Relaxed structures: WMoSeTe3

One point defect at a time was put into WMoSeTe3: W-on-Mo antisite; Te vacancy (site 2 of 3); Mo-on-W antisite. The perfect cell has 24 atoms. Its lattice was held, and the atoms relaxed.

A neutral W-on-Mo antisite in WMoSeTe3 (P3m1), 24-atom cell, relaxed in rev-vdW-DF2 (VASP):
{"group": "P3m1", "cell": {"a": 6.948, "c": 13.862}, "sites": [["Mo", "3d", 0.5003, 0.0005, 0.2542], ["Se", "1a", 0, 0, 0.6234], ["Se", "3d", 0.5, 0, 0.6234], ["Te", "1a", 0, 0, 0.8739], ["Te", "1c", "2/3", "1/3", 0.1216], ["Te", "1c", "2/3", "1/3", 0.3872], ["Te", "3d", 0.167, 0.334, 0.1216], ["Te", "3d", 0.167, 0.334, 0.3871], ["Te", "3d", 0.5, 0, 0.8739], ["W", "1a", 0, 0, 0.2543], ["W", "1c", "2/3", "1/3", 0.7397], ["W", "3d", 0.1667, 0.3333, 0.7397]]}

A neutral Te vacancy (site 2 of 3) in WMoSeTe3 (P3m1), 24-atom cell, relaxed in rev-vdW-DF2 (VASP):
{"group": "P3m1", "cell": {"a": 6.948, "c": 13.862}, "sites": [["Mo", "1b", "1/3", "2/3", 0.2557], ["Mo", "3d", 0.3146, 0.1573, 0.2548], ["Se", "1b", "1/3", "2/3", 0.6223], ["Se", "3d", 0.3325, 0.1663, 0.6224], ["Te", "1a", 0, 0, 0.1169], ["Te", "1b", "1/3", "2/3", 0.8728], ["Te", "3d", 0.0001, 0.5, 0.3873], ["Te", "3d", 0.3339, 0.167, 0.8729], ["Te", "3d", 0.5032, 0.0063, 0.126], ["W", "1a", 0, 0, 0.7391], ["W", "3d", 0.5001, 0.0001, 0.7385]]}

A neutral Mo-on-W antisite in WMoSeTe3 (P3m1), 24-atom cell, relaxed in rev-vdW-DF2 (VASP):
{"group": "P3m1", "cell": {"a": 6.948, "c": 13.862}, "sites": [["Mo", "1a", 0, 0, 0.7403], ["Mo", "1b", "1/3", "2/3", 0.2543], ["Mo", "3d", 0.3333, 0.1667, 0.2543], ["Se", "1b", "1/3", "2/3", 0.6236], ["Se", "3d", 0.3335, 0.1668, 0.6234], ["Te", "1a", 0, 0, 0.1218], ["Te", "1a", 0, 0, 0.3871], ["Te", "1b", "1/3", "2/3", 0.8733], ["Te", "3d", 0, 0.5, 0.1218], ["Te", "3d", 0.333, 0.1665, 0.8738], ["Te", "3d", 0.5, 0, 0.3871], ["W", "3d", 0.5007, 0.0013, 0.7394]]}
